Relaxed structures: LaPd4Al2

In LaPd4Al2, every Pd atom was replaced by Ni, Ag or Pt. Each began in the structure of LaPd4Al2, and the atoms and the lattice relaxed within its symmetry.

LaPd4Al2 (I4/mmm), relaxed in BEEF-vdW (VASP):
{"group": "I4/mmm", "cell": {"a": 6.776, "c": 5.489}, "sites": [["Al", "4d", 0, 0.5, 0.25], ["La", "2a", 0, 0, 0], ["Pd", "8h", 0.2037, 0.2037, 0.5]]}

LaNi4Al2 (I4/mmm), relaxed in PBEsol (VASP):
{"group": "I4/mmm", "cell": {"a": 6.188, "c": 5.176}, "sites": [["Al", "4d", 0, 0.5, 0.25], ["La", "2a", 0, 0, 0], ["Ni", "8h", 0.1951, 0.1951, 0.5]]}

LaNi4Al2 (I4/mmm), relaxed in BEEF-vdW (VASP):
{"group": "I4/mmm", "cell": {"a": 6.317, "c": 5.244}, "sites": [["Al", "4d", 0, 0.5, 0.25], ["La", "2a", 0, 0, 0], ["Ni", "8h", 0.195, 0.195, 0.5]]}

LaAg4Al2 (I4/mmm), relaxed in PBEsol (VASP):
{"group": "I4/mmm", "cell": {"a": 6.961, "c": 5.412}, "sites": [["Ag", "8h", 0.1964, 0.1964, 0.5], ["Al", "4d", 0, 0.5, 0.25], ["La", "2a", 0, 0, 0]]}

LaAg4Al2 (I4/mmm), relaxed in BEEF-vdW (VASP):
{"group": "I4/mmm", "cell": {"a": 7.153, "c": 5.516}, "sites": [["Ag", "8h", 0.1965, 0.1965, 0.5], ["Al", "4d", 0, 0.5, 0.25], ["La", "2a", 0, 0, 0]]}

LaPt4Al2 (I4/mmm), unstable to distortion according to a learned potential, relaxed in PBEsol (VASP):
{"group": "I4/mmm", "cell": {"a": 6.694, "c": 5.346}, "sites": [["Al", "4d", 0, 0.5, 0.25], ["La", "2a", 0, 0, 0], ["Pt", "8h", 0.2043, 0.2043, 0.5]]}

LaPt4Al2 (I4/mmm), unstable to distortion according to a learned potential, relaxed in BEEF-vdW (VASP):
{"group": "I4/mmm", "cell": {"a": 6.813, "c": 5.442}, "sites": [["Al", "4d", 0, 0.5, 0.25], ["La", "2a", 0, 0, 0], ["Pt", "8h", 0.2047, 0.2047, 0.5]]}

LaAg4Al2 (I4/mmm), held on the lattice of LaPd4Al2, relaxed in r2SCAN (VASP):
{"group": "I4/mmm", "cell": {"a": 6.683, "c": 5.437}, "sites": [["Ag", "8h", 0.1979, 0.1979, 0.5], ["Al", "4d", 0, 0.5, 0.25], ["La", "2a", 0, 0, 0]]}

LaAg4Al2 (I4/mmm), held on the lattice of LaPd4Al2, relaxed in PBEsol (VASP):
{"group": "I4/mmm", "cell": {"a": 6.631, "c": 5.392}, "sites": [["Ag", "8h", 0.1979, 0.1979, 0.5], ["Al", "4d", 0, 0.5, 0.25], ["La", "2a", 0, 0, 0]]}

LaAg4Al2 (I4/mmm), held on the lattice of LaPd4Al2, relaxed in BEEF-vdW (VASP):
{"group": "I4/mmm", "cell": {"a": 6.775, "c": 5.489}, "sites": [["Ag", "8h", 0.1979, 0.1979, 0.5], ["Al", "4d", 0, 0.5, 0.25], ["La", "2a", 0, 0, 0]]}
